Relaxed structures: Ta2Co3Si

Films of Ta2Co3Si with (10-10) faces were cut to different thicknesses. Each has the bulk's composition, and bare surfaces. Indices refer to the conventional cell of the ordered crystal (P63/mmc). The in-plane lattice was held at the bulk's, and all atoms relaxed.

The (10-10) surface of Ta2Co3Si (P63/mmc), 4.2 Å film, relaxed in r2SCAN:
12
Lattice="4.8035 0 0 0 7.5005 0 0 0 15.8148" pbc="T T F"
Co 2.402 1.875 6.456
Ta 0 0.409 6.693
Ta 0 3.342 6.693
Co 1.174 5.625 7.326
Co 3.63 5.625 7.326
Si 2.402 0 7.907
Si 2.402 3.75 7.907
Co 1.174 1.875 8.489
Co 3.63 1.875 8.489
Ta 0 4.159 9.122
Ta 0 7.092 9.122
Co 2.402 5.625 9.359

The (10-10) surface of Ta2Co3Si (P63/mmc), 4.2 Å film, relaxed in PBEsol:
12
Lattice="4.7947 0 0 0 7.4628 0 0 0 15.8148" pbc="T T F"
Co 2.397 1.866 6.465
Ta 0 0.431 6.69
Ta 0 3.301 6.69
Co 1.164 5.597 7.306
Co 3.63 5.597 7.306
Si 2.397 0 7.907
Si 2.397 3.731 7.907
Co 1.164 1.866 8.509
Co 3.63 1.866 8.509
Ta 0 4.162 9.124
Ta 0 7.032 9.124
Co 2.397 5.597 9.35

The (10-10) surface of Ta2Co3Si (P63/mmc), 8.3 Å film, relaxed in r2SCAN:
24
Lattice="4.8035 0 0 0 7.5005 0 0 0 19.9671" pbc="T T F"
Co 2.402 1.875 6.477
Ta 0 0.455 6.672
Ta 0 3.296 6.672
Co 1.155 5.625 7.261
Co 3.649 5.625 7.261
Si 2.402 0.006 7.893
Si 2.402 3.744 7.893
Co 1.179 1.875 8.573
Co 3.624 1.875 8.573
Ta 0 4.197 9.298
Co 2.402 5.625 9.313
Ta 0 7.053 9.298
Ta 2.402 0.447 10.669
Co 0 1.875 10.655
Ta 2.402 3.303 10.669
Co 1.222 5.625 11.395
Co 3.581 5.625 11.395
Si 0 3.756 12.074
Si 0 7.495 12.074
Co 1.247 1.875 12.706
Co 3.557 1.875 12.706
Ta 2.402 4.205 13.295
Ta 2.402 7.046 13.295
Co 0 5.625 13.49

The (10-10) surface of Ta2Co3Si (P63/mmc), 8.3 Å film, relaxed in PBEsol:
24
Lattice="4.7947 0 0 0 7.4628 0 0 0 19.9671" pbc="T T F"
Co 2.397 1.866 6.484
Ta 0 0.45 6.681
Ta 0 3.281 6.681
Co 1.151 5.597 7.256
Co 3.643 5.597 7.256
Si 2.397 0.006 7.892
Si 2.397 3.725 7.892
Co 1.175 1.866 8.582
Co 3.619 1.866 8.582
Ta 0 4.178 9.302
Co 2.397 5.597 9.311
Ta 0 7.017 9.302
Ta 2.397 0.446 10.665
Co 0 1.866 10.656
Ta 2.397 3.285 10.665
Co 1.222 5.597 11.386
Co 3.573 5.597 11.386
Si 0 3.738 12.075
Si 0 7.456 12.075
Co 1.246 1.866 12.711
Co 3.549 1.866 12.711
Ta 2.397 4.181 13.286
Ta 2.397 7.013 13.286
Co 0 5.597 13.483

The (10-10) surface of Ta2Co3Si (P63/mmc), 12.5 Å film, relaxed in r2SCAN:
36
Lattice="4.8035 0 0 0 7.5005 0 0 0 24.1195" pbc="T T F"
Co 2.402 1.875 6.474
Ta 0 0.459 6.663
Ta 0 3.292 6.663
Co 1.155 5.625 7.249
Co 3.648 5.625 7.249
Si 2.402 0.008 7.893
Si 2.402 3.742 7.893
Co 1.182 1.875 8.575
Co 3.622 1.875 8.575
Ta 0 4.197 9.299
Co 2.402 5.625 9.296
Ta 0 7.054 9.299
Co 0 1.875 10.634
Ta 2.402 0.443 10.68
Ta 2.402 3.307 10.68
Co 1.22 5.625 11.371
Co 3.584 5.625 11.371
Si 0 0 12.06
Si 0 3.75 12.06
Co 1.22 1.875 12.748
Co 3.584 1.875 12.748
Ta 2.402 4.194 13.44
Ta 2.402 7.057 13.44
Co 0 5.625 13.486
Ta 0 0.447 14.82
Co 2.402 1.875 14.824
Ta 0 3.303 14.82
Co 1.182 5.625 15.545
Co 3.622 5.625 15.545
Si 2.402 3.758 16.227
Si 2.402 7.492 16.227
Co 1.155 1.875 16.871
Co 3.648 1.875 16.871
Ta 0 4.209 17.456
Ta 0 7.042 17.456
Co 2.402 5.625 17.645

The (10-10) surface of Ta2Co3Si (P63/mmc), 12.5 Å film, relaxed in PBEsol:
36
Lattice="4.7947 0 0 0 7.4628 0 0 0 24.1195" pbc="T T F"
Co 2.397 1.866 6.485
Ta 0 0.455 6.677
Ta 0 3.277 6.677
Co 1.151 5.597 7.252
Co 3.644 5.597 7.252
Si 2.397 0.007 7.895
Si 2.397 3.724 7.895
Co 1.179 1.866 8.585
Co 3.616 1.866 8.585
Ta 0 4.176 9.308
Co 2.397 5.597 9.302
Ta 0 7.019 9.308
Co 0 1.866 10.638
Ta 2.397 0.439 10.682
Ta 2.397 3.292 10.682
Co 1.22 5.597 11.37
Co 3.575 5.597 11.37
Si 0 0 12.06
Si 0 3.731 12.06
Co 1.22 1.866 12.75
Co 3.575 1.866 12.75
Ta 2.397 4.171 13.438
Ta 2.397 7.023 13.438
Co 0 5.597 13.482
Ta 0 0.444 14.812
Co 2.397 1.866 14.818
Ta 0 3.287 14.812
Co 1.179 5.597 15.534
Co 3.616 5.597 15.534
Si 2.397 3.738 16.224
Si 2.397 7.456 16.224
Co 1.151 1.866 16.868
Co 3.644 1.866 16.868
Ta 0 4.186 17.443
Ta 0 7.008 17.443
Co 2.397 5.597 17.635
